Relaxed structures: LaVN2F2

Films of LaVN2F2 with (110) faces were cut to different thicknesses. Each has the bulk's composition, and bare surfaces. Indices refer to the conventional cell of the ordered crystal (Imma). The in-plane lattice was held at the bulk's, and all atoms relaxed.

The (110) surface of LaVN2F2 (Imma), 5.3 Å film, relaxed in PBEsol (GPAW):
12
Lattice="6.3056 0.0042 0 -2.7608 5.6691 0 0 0 17.6205" pbc="T T F"
F 0.452 4.276 6.395
N 0.419 1.281 6.655
V 0.225 2.699 7.436
La 4.852 0.098 7.561
N 5.064 2.395 8.267
F 1.836 3.214 8.422
F 3.767 5.118 9.198
N 3.3 0.267 9.353
La 3.511 2.565 10.059
V -0.928 5.628 10.185
N 1.639 1.377 10.966
F -1.154 4.051 11.225

The (110) surface of LaVN2F2 (Imma), 8.0 Å film, relaxed in PBEsol (GPAW):
18
Lattice="6.3056 0.0042 0 -2.7608 5.6691 0 0 0 20.2914" pbc="T T F"
F 0.44 4.315 6.405
N 0.386 1.302 6.601
V 0.228 2.711 7.419
La 4.877 0.116 7.535
N 5.117 2.38 8.308
F 1.817 3.22 8.423
N 3.153 0.301 9.228
F 3.787 5.08 9.179
La 3.487 2.582 10.146
V -0.941 5.583 10.146
N 1.584 1.282 11.064
F -0.705 3.943 11.112
F 4.793 1.361 11.868
N 2.591 3.958 11.984
La 0.661 2.75 12.757
V 2.271 5.379 12.872
N 0.935 4.903 13.691
F 0.075 0.599 13.886

The (110) surface of LaVN2F2 (Imma), 10.7 Å film, relaxed in PBEsol (GPAW):
24
Lattice="6.3056 0.0042 0 -2.7608 5.6691 0 0 0 22.9623" pbc="T T F"
F 0.446 4.314 6.392
N 0.387 1.305 6.592
V 0.228 2.714 7.409
La 4.878 0.115 7.528
N 5.112 2.386 8.295
F 1.819 3.216 8.414
N 3.16 0.31 9.213
F 3.784 5.09 9.177
La 3.489 2.574 10.122
V -0.933 5.581 10.138
N 1.617 1.261 11.08
F -0.741 3.953 11.121
F 4.858 1.363 11.841
N 2.5 4.055 11.883
La 0.627 2.743 12.84
V 2.289 5.405 12.824
N 0.956 5.006 13.749
F 0.333 0.226 13.786
F 2.297 2.1 14.548
N -0.996 2.93 14.667
La -0.762 5.201 15.434
V 3.889 2.602 15.553
N 3.729 4.011 16.37
F 3.671 1.002 16.57
